Relaxed structures: CoAg3

Biaxial strain was applied to CoAg3 in the (0001) plane. Positive strain is tensile. The atoms and the rest of the lattice relaxed, so that the only stress is the imposed one.

CoAg3 (P-6m2), -2% biaxial strain in the (0001) plane, spin-polarized, relaxed in PBE (GPAW):
{"group": "P-6m2", "cell": {"a": 2.768, "c": 9.551}, "sites": [["Ag", "1c", "1/3", "2/3", 0], ["Ag", "2g", 0, 0, 0.2647], ["Co", "1f", "2/3", "1/3", 0.5]]}

CoAg3 (P-6m2), -1% biaxial strain in the (0001) plane, spin-polarized, relaxed in PBE (GPAW):
{"group": "P-6m2", "cell": {"a": 2.797, "c": 9.469}, "sites": [["Ag", "1c", "1/3", "2/3", 0], ["Ag", "2g", 0, 0, 0.2646], ["Co", "1f", "2/3", "1/3", 0.5]]}

CoAg3 (P-6m2), +1% biaxial strain in the (0001) plane, spin-polarized, relaxed in PBE (GPAW):
{"group": "P-6m2", "cell": {"a": 2.853, "c": 9.301}, "sites": [["Ag", "1c", "1/3", "2/3", 0], ["Ag", "2g", 0, 0, 0.2645], ["Co", "1f", "2/3", "1/3", 0.5]]}

CoAg3 (P-6m2), +2% biaxial strain in the (0001) plane, spin-polarized, relaxed in PBE (GPAW):
{"group": "P-6m2", "cell": {"a": 2.881, "c": 9.218}, "sites": [["Ag", "1c", "1/3", "2/3", 0], ["Ag", "2g", 0, 0, 0.2645], ["Co", "1f", "2/3", "1/3", 0.5]]}

CoAg3 (P-6m2), +2% biaxial strain in the (0001) plane, other dimensions held, spin-polarized, relaxed in PBE (GPAW):
{"group": "P-6m2", "cell": {"a": 2.881, "c": 9.387}, "sites": [["Ag", "1c", "1/3", "2/3", 0], ["Ag", "2g", 0, 0, 0.2651], ["Co", "1f", "2/3", "1/3", 0.5]]}
